Relaxed structures: Mg3VO4

In Mg3VO4, one V atom in 4 was replaced by Cr or Ta. All runs used one cell of 32 atoms, in which the atoms and the lattice relaxed.

Mg3VO4 (Cmmm), spin-polarized, relaxed in HSE06:
{"group": "Cmmm", "cell": {"a": 6.006, "b": 8.478, "c": 2.97}, "sites": [["Mg", "2a", 0, 0, 0], ["Mg", "4f", 0.25, 0.25, 0.5], ["O", "4h", 0.242, 0, 0.5], ["O", "4i", 0, 0.2471, 0], ["V", "2b", 0, 0.5, 0]]}

Mg3VO4 (Cmmm), spin-polarized, relaxed in r2SCAN+rVV10:
{"group": "Cmmm", "cell": {"a": 6.0, "b": 8.465, "c": 2.958}, "sites": [["Mg", "2a", 0, 0, 0], ["Mg", "4f", 0.25, 0.25, 0.5], ["O", "4h", 0.2414, 0, 0.5], ["O", "4i", 0, 0.247, 0], ["V", "2b", 0, 0.5, 0]]}

Cr substituting for V in Mg3VO4 (Cmmm), 1 in 4, spin-polarized, relaxed in HSE06:
{"group": "Pmmm", "cell": {"a": 5.929, "b": 5.979, "c": 8.573}, "sites": [["Cr", "1e", 0, 0.5, 0], ["Mg", "8A", 0.2489, 0.2511, 0.2523], ["Mg", "1a", 0, 0, 0], ["Mg", "1b", 0.5, 0, 0], ["Mg", "1g", 0, 0.5, 0.5], ["Mg", "1h", 0.5, 0.5, 0.5], ["O", "2q", 0, 0, 0.2473], ["O", "2r", 0, 0.5, 0.2641], ["O", "2s", 0.5, 0, 0.2458], ["O", "2t", 0.5, 0.5, 0.2518], ["O", "4y", 0.2463, 0.2458, 0], ["O", "4z", 0.252, 0.2566, 0.5], ["V", "1c", 0, 0, 0.5], ["V", "1d", 0.5, 0, 0.5], ["V", "1f", 0.5, 0.5, 0]]}

Cr substituting for V in Mg3VO4 (Cmmm), 1 in 4, spin-polarized, relaxed in PBEsol:
{"group": "Pmmm", "cell": {"a": 5.878, "b": 5.984, "c": 8.574}, "sites": [["Cr", "1e", 0, 0.5, 0], ["Mg", "8A", 0.2487, 0.2511, 0.2524], ["Mg", "1a", 0, 0, 0], ["Mg", "1b", 0.5, 0, 0], ["Mg", "1g", 0, 0.5, 0.5], ["Mg", "1h", 0.5, 0.5, 0.5], ["O", "2q", 0, 0, 0.2479], ["O", "2r", 0, 0.5, 0.2643], ["O", "2s", 0.5, 0, 0.2468], ["O", "2t", 0.5, 0.5, 0.2503], ["O", "4y", 0.247, 0.2467, 0], ["O", "4z", 0.2524, 0.2561, 0.5], ["V", "1c", 0, 0, 0.5], ["V", "1d", 0.5, 0, 0.5], ["V", "1f", 0.5, 0.5, 0]]}

Cr substituting for V in Mg3VO4 (Cmmm), 1 in 4, spin-polarized, relaxed in r2SCAN:
{"group": "Pmmm", "cell": {"a": 5.921, "b": 5.985, "c": 8.582}, "sites": [["Cr", "1e", 0, 0.5, 0], ["Mg", "8A", 0.2488, 0.2512, 0.2523], ["Mg", "1a", 0, 0, 0], ["Mg", "1b", 0.5, 0, 0], ["Mg", "1g", 0, 0.5, 0.5], ["Mg", "1h", 0.5, 0.5, 0.5], ["O", "2q", 0, 0, 0.2471], ["O", "2r", 0, 0.5, 0.2644], ["O", "2s", 0.5, 0, 0.2457], ["O", "2t", 0.5, 0.5, 0.2518], ["O", "4y", 0.2463, 0.2456, 0], ["O", "4z", 0.2521, 0.2572, 0.5], ["V", "1c", 0, 0, 0.5], ["V", "1d", 0.5, 0, 0.5], ["V", "1f", 0.5, 0.5, 0]]}

Cr substituting for V in Mg3VO4 (Cmmm), 1 in 4, spin-polarized, relaxed in r2SCAN+rVV10:
{"group": "Pmmm", "cell": {"a": 5.906, "b": 5.973, "c": 8.559}, "sites": [["Cr", "1e", 0, 0.5, 0], ["Mg", "8A", 0.2488, 0.2512, 0.2523], ["Mg", "1a", 0, 0, 0], ["Mg", "1b", 0.5, 0, 0], ["Mg", "1g", 0, 0.5, 0.5], ["Mg", "1h", 0.5, 0.5, 0.5], ["O", "2q", 0, 0, 0.2471], ["O", "2r", 0, 0.5, 0.2644], ["O", "2s", 0.5, 0, 0.2456], ["O", "2t", 0.5, 0.5, 0.2518], ["O", "4y", 0.2464, 0.2454, 0], ["O", "4z", 0.2521, 0.2573, 0.5], ["V", "1c", 0, 0, 0.5], ["V", "1d", 0.5, 0, 0.5], ["V", "1f", 0.5, 0.5, 0]]}

Ta substituting for V in Mg3VO4 (Cmmm), 1 in 4, spin-polarized, relaxed in HSE06:
{"group": "Pmmm", "cell": {"a": 5.928, "b": 6.059, "c": 8.536}, "sites": [["Mg", "8A", 0.2514, 0.2487, 0.2516], ["Mg", "1a", 0, 0, 0], ["Mg", "1b", 0.5, 0, 0], ["Mg", "1g", 0, 0.5, 0.5], ["Mg", "1h", 0.5, 0.5, 0.5], ["O", "2q", 0, 0, 0.2479], ["O", "2r", 0, 0.5, 0.26], ["O", "2s", 0.5, 0, 0.2491], ["O", "2t", 0.5, 0.5, 0.2532], ["O", "4y", 0.2546, 0.2334, 0], ["O", "4z", 0.2507, 0.2574, 0.5], ["Ta", "1e", 0, 0.5, 0], ["V", "1c", 0, 0, 0.5], ["V", "1d", 0.5, 0, 0.5], ["V", "1f", 0.5, 0.5, 0]]}

Ta substituting for V in Mg3VO4 (Cmmm), 1 in 4, spin-polarized, relaxed in PBEsol:
{"group": "Pmmm", "cell": {"a": 5.862, "b": 6.072, "c": 8.543}, "sites": [["Mg", "8A", 0.2517, 0.2486, 0.252], ["Mg", "1a", 0, 0, 0], ["Mg", "1b", 0.5, 0, 0], ["Mg", "1g", 0, 0.5, 0.5], ["Mg", "1h", 0.5, 0.5, 0.5], ["O", "2q", 0, 0, 0.2489], ["O", "2r", 0, 0.5, 0.2585], ["O", "2s", 0.5, 0, 0.2498], ["O", "2t", 0.5, 0.5, 0.2532], ["O", "4y", 0.2535, 0.2341, 0], ["O", "4z", 0.2505, 0.2571, 0.5], ["Ta", "1e", 0, 0.5, 0], ["V", "1c", 0, 0, 0.5], ["V", "1d", 0.5, 0, 0.5], ["V", "1f", 0.5, 0.5, 0]]}

Ta substituting for V in Mg3VO4 (Cmmm), 1 in 4, spin-polarized, relaxed in r2SCAN:
{"group": "Pmmm", "cell": {"a": 5.915, "b": 6.071, "c": 8.545}, "sites": [["Mg", "8A", 0.2515, 0.2487, 0.2517], ["Mg", "1a", 0, 0, 0], ["Mg", "1b", 0.5, 0, 0], ["Mg", "1g", 0, 0.5, 0.5], ["Mg", "1h", 0.5, 0.5, 0.5], ["O", "2q", 0, 0, 0.2479], ["O", "2r", 0, 0.5, 0.2601], ["O", "2s", 0.5, 0, 0.249], ["O", "2t", 0.5, 0.5, 0.2535], ["O", "4y", 0.2543, 0.2325, 0], ["O", "4z", 0.2507, 0.258, 0.5], ["Ta", "1e", 0, 0.5, 0], ["V", "1c", 0, 0, 0.5], ["V", "1d", 0.5, 0, 0.5], ["V", "1f", 0.5, 0.5, 0]]}

Ta substituting for V in Mg3VO4 (Cmmm), 1 in 4, spin-polarized, relaxed in r2SCAN+rVV10:
{"group": "Pmmm", "cell": {"a": 5.899, "b": 6.058, "c": 8.523}, "sites": [["Mg", "8A", 0.2514, 0.2487, 0.2517], ["Mg", "1a", 0, 0, 0], ["Mg", "1b", 0.5, 0, 0], ["Mg", "1g", 0, 0.5, 0.5], ["Mg", "1h", 0.5, 0.5, 0.5], ["O", "2q", 0, 0, 0.2478], ["O", "2r", 0, 0.5, 0.2602], ["O", "2s", 0.5, 0, 0.2489], ["O", "2t", 0.5, 0.5, 0.2535], ["O", "4y", 0.2543, 0.2324, 0], ["O", "4z", 0.2507, 0.2581, 0.5], ["Ta", "1e", 0, 0.5, 0], ["V", "1c", 0, 0, 0.5], ["V", "1d", 0.5, 0, 0.5], ["V", "1f", 0.5, 0.5, 0]]}
